Crystal record: KCd2GaSe4 (I-4)

This crystal was derived from LiCd2GaSe4 (I-4) by replacing Li by K.

How was it computed?
r2SCAN: meta-GGA DFT (our DFT code), gave the structure
HSE06: hybrid DFT (our DFT code), at the r2SCAN geometry
PBEsol: plane-wave DFT (our DFT code), relaxed for itself
PET-OMat-S: machine-learned potential, relaxed for itself

Computing times, on virtual CPUs of a shared AMD EPYC server
Method | k-points | One run
r2SCAN (our DFT code) | 7×7×7 | 2.7 min on 1 CPU
PBEsol (our DFT code) | 7×7×7 | 80 s on 1 CPU
r2SCAN+rVV10 (VASP) | 7×7×7 | not given
HLE17 (VASP) | 7×7×7 | not given
HSE06 (our DFT code) | 4×4×4 | 81 s on 2 CPUs
DD-r2SCANH (our DFT code) | 4×4×4 | 71 s on 4 CPUs
PET-OMat-S | n/a | under 1 s on 1 CPU
One run is the wall time to compute the 8-atom cell from scratch, at fixed geometry with those k-points, plus any analysis of its bands, orbitals and charges, which differs between methods. One run of DD-r2SCANH (our DFT code) leaves out the run for its permittivity.

What does the calculation predict?
Property | r2SCAN | HSE06 | PBEsol | PET-OMat-S
Band gap (eV) | 1.04 | 1.58 | 0.62 | n/a
Formation energy (eV/atom) | −0.803 | n/a | −0.620 | −0.673
Volume per atom (Å³) | 30.12 | n/a | 29.51 | 31.28
Bulk modulus (GPa) | n/a | n/a | 42 | 36
Harmonic-mean electron mass (m_e) | 0.153 | n/a | 0.120 | n/a
Shear modulus (GPa) | n/a | n/a | 3 | 8

In r2SCAN the gap is nearly direct; the valence edge is mainly Se p. The hybrid DD-r2SCANH in our DFT code disagrees on the band gap, giving 1.99 eV.

What is known of its stability?
At 0 K, r2SCAN finds no imaginary vibration at the zone centre.

Where are the atoms?
{"space_group": "I-4 (No. 82)", "abc_angstrom": [6.142, 6.142, 12.776], "angles": [90, 90, 90], "sites": [["K", "2a", 0, 0, 0], ["Ga", "2c", 0, 0.5, 0.25], ["Se", "8g", 0.2575, 0.2957, 0.1439], ["Cd", "2b", 0, 0, 0.5], ["Cd", "2d", 0.5, 0, 0.25]]}

K has 4 Se at 3.03 Å; Cd has 4 Se at 2.68 to 2.71 Å; Ga has 4 Se at 2.43 Å.